Relaxed structures: SmPdZn

Films of SmPdZn with (10-10) faces were cut to different thicknesses. Each has the bulk's composition, and bare surfaces. The in-plane lattice was held at the bulk's, and all atoms relaxed.

SmPdZn (P-62m), spin-polarized, relaxed in PBEsol (our DFT code):
{"group": "P-62m", "cell": {"a": 7.14, "c": 4.063}, "sites": [["Pd", "1a", 0, 0, 0], ["Pd", "2d", "1/3", "2/3", 0.5], ["Sm", "3f", 0, 0.4152, 0], ["Zn", "3g", 0, 0.7616, 0.5]]}

SmPdZn (P-62m), spin-polarized, relaxed in optPBE-vdW (VASP):
{"group": "P-62m", "cell": {"a": 7.395, "c": 4.093}, "sites": [["Pd", "1a", 0, 0, 0], ["Pd", "2d", "1/3", "2/3", 0.5], ["Sm", "3f", 0, 0.4112, 0], ["Zn", "3g", 0, 0.7574, 0.5]]}

SmPdZn (P-62m), spin-polarized, relaxed in BEEF-vdW (VASP):
{"group": "P-62m", "cell": {"a": 7.466, "c": 4.137}, "sites": [["Pd", "1a", 0, 0, 0], ["Pd", "2d", "1/3", "2/3", 0.5], ["Sm", "3f", 0, 0.4111, 0], ["Zn", "3g", 0, 0.7591, 0.5]]}

SmPdZn (P-62m), spin-polarized, relaxed in r2SCAN (VASP):
{"group": "P-62m", "cell": {"a": 7.323, "c": 4.045}, "sites": [["Pd", "1a", 0, 0, 0], ["Pd", "2d", "1/3", "2/3", 0.5], ["Sm", "3f", 0, 0.4131, 0], ["Zn", "3g", 0, 0.7618, 0.5]]}

The (10-10) surface of SmPdZn (P-62m), 6.2 Å film, spin-polarized, relaxed in PBEsol (our DFT code):
9
Lattice="7.1406 0 0 0 4.0615 0 0 0 18.1274" pbc="T T F"
Sm 5.081 0 6.541
Pd 7.134 2.031 7.123
Zn 2.632 2.031 7.672
Sm 0.599 0 9.064
Pd 3.64 0 9.064
Zn 5.34 2.031 9.064
Zn 2.632 2.031 10.455
Pd 7.134 2.031 11.004
Sm 5.081 0 11.587
